Relaxed structures: Li2PtGa

Films of Li2PtGa with (110) faces were cut to different thicknesses. Each has the bulk's composition, and bare surfaces. The in-plane lattice was held at the bulk's, and all atoms relaxed.

The (110) surface of Li2PtGa (F-43m), 4.2 Å film, relaxed in PBEsol (GPAW):
8
Lattice="6.0155 0 0 0 4.2536 0 0 0 15.1162" pbc="T T F"
Li 1.744 0 6.027
Li 5.84 2.127 6.374
Ga 4.303 0 6.47
Pt 3.151 2.127 7.013
Pt 0.143 0 8.103
Ga 1.295 2.127 8.646
Li 2.833 0 8.742
Li 4.752 2.127 9.09

The (110) surface of Li2PtGa (F-43m), 6.3 Å film, relaxed in PBEsol (GPAW):
12
Lattice="6.0155 0 0 0 4.2536 0 0 0 17.2324" pbc="T T F"
Li 1.653 0 6.207
Li 5.979 2.127 6.464
Ga 4.404 0 6.623
Pt 3.084 2.127 6.709
Pt 0.029 0 8.616
Li 2.811 0 8.616
Ga 1.436 2.127 8.616
Li 4.585 2.127 8.616
Pt 3.084 2.127 10.523
Ga 4.404 0 10.609
Li 5.979 2.127 10.769
Li 1.653 0 11.025

The (110) surface of Li2PtGa (F-43m), 8.5 Å film, relaxed in PBEsol (GPAW):
16
Lattice="6.0155 0 0 0 4.2536 0 0 0 19.3487" pbc="T T F"
Li 1.643 0 6.084
Ga 4.391 0 6.467
Li 5.965 2.127 6.538
Pt 3.07 2.127 6.717
Pt 0.033 0 8.436
Li 2.949 0 8.576
Ga 1.505 2.127 8.7
Li 4.506 2.127 8.751
Li 1.499 0 10.598
Ga 4.513 0 10.649
Li 5.957 2.127 10.773
Pt 3.04 2.127 10.913
Pt 0.063 0 12.632
Li 2.957 0 12.81
Ga 1.383 2.127 12.882
Li 4.651 2.127 13.264
